Relaxed structures: Sc3ZnAl3Ge2

In Sc3ZnAl3Ge2, every Zn atom was replaced by Cu, Ga or Ag. Each began in the structure of Sc3ZnAl3Ge2, and the atoms and the lattice relaxed within its symmetry.

Sc3ZnAl3Ge2 (P-62m), relaxed in AM05 (VASP):
{"group": "P-62m", "cell": {"a": 6.779, "c": 3.903}, "sites": [["Al", "3g", 0, 0.2466, 0.5], ["Ge", "2d", "1/3", "2/3", 0.5], ["Sc", "3f", 0, 0.5997, 0], ["Zn", "1a", 0, 0, 0]]}

Sc3ZnAl3Ge2 (P-62m), relaxed in LDA (CP2K):
{"group": "P-62m", "cell": {"a": 6.688, "c": 3.862}, "sites": [["Al", "3g", 0, 0.2471, 0.5], ["Ge", "2d", "1/3", "2/3", 0.5], ["Sc", "3f", 0, 0.6008, 0], ["Zn", "1a", 0, 0, 0]]}

Sc3CuAl3Ge2 (P-62m), relaxed in PBEsol (our DFT code):
{"group": "P-62m", "cell": {"a": 6.699, "c": 3.908}, "sites": [["Al", "3g", 0, 0.2377, 0.5], ["Cu", "1a", 0, 0, 0], ["Ge", "2d", "1/3", "2/3", 0.5], ["Sc", "3f", 0, 0.5962, 0]]}

Sc3CuAl3Ge2 (P-62m), relaxed in AM05 (VASP):
{"group": "P-62m", "cell": {"a": 6.696, "c": 3.913}, "sites": [["Al", "3g", 0, 0.238, 0.5], ["Cu", "1a", 0, 0, 0], ["Ge", "2d", "1/3", "2/3", 0.5], ["Sc", "3f", 0, 0.5953, 0]]}

Sc3CuAl3Ge2 (P-62m), relaxed in LDA (CP2K):
{"group": "P-62m", "cell": {"a": 6.605, "c": 3.875}, "sites": [["Al", "3g", 0, 0.2388, 0.5], ["Cu", "1a", 0, 0, 0], ["Ge", "2d", "1/3", "2/3", 0.5], ["Sc", "3f", 0, 0.5958, 0]]}

Sc3GaAl3Ge2 (P-62m), relaxed in PBEsol (our DFT code):
{"group": "P-62m", "cell": {"a": 6.839, "c": 3.879}, "sites": [["Al", "3g", 0, 0.2565, 0.5], ["Ga", "1a", 0, 0, 0], ["Ge", "2d", "1/3", "2/3", 0.5], ["Sc", "3f", 0, 0.6072, 0]]}

Sc3GaAl3Ge2 (P-62m), relaxed in AM05 (VASP):
{"group": "P-62m", "cell": {"a": 6.838, "c": 3.877}, "sites": [["Al", "3g", 0, 0.2563, 0.5], ["Ga", "1a", 0, 0, 0], ["Ge", "2d", "1/3", "2/3", 0.5], ["Sc", "3f", 0, 0.6068, 0]]}

Sc3GaAl3Ge2 (P-62m), relaxed in LDA (CP2K):
{"group": "P-62m", "cell": {"a": 6.752, "c": 3.836}, "sites": [["Al", "3g", 0, 0.2575, 0.5], ["Ga", "1a", 0, 0, 0], ["Ge", "2d", "1/3", "2/3", 0.5], ["Sc", "3f", 0, 0.6076, 0]]}

Sc3AgAl3Ge2 (P-62m), relaxed in AM05 (VASP):
{"group": "P-62m", "cell": {"a": 6.718, "c": 4.057}, "sites": [["Ag", "1a", 0, 0, 0], ["Al", "3g", 0, 0.2453, 0.5], ["Ge", "2d", "1/3", "2/3", 0.5], ["Sc", "3f", 0, 0.5814, 0]]}

Sc3AgAl3Ge2 (P-62m), relaxed in LDA (CP2K):
{"group": "P-62m", "cell": {"a": 6.638, "c": 4.009}, "sites": [["Ag", "1a", 0, 0, 0], ["Al", "3g", 0, 0.247, 0.5], ["Ge", "2d", "1/3", "2/3", 0.5], ["Sc", "3f", 0, 0.5822, 0]]}
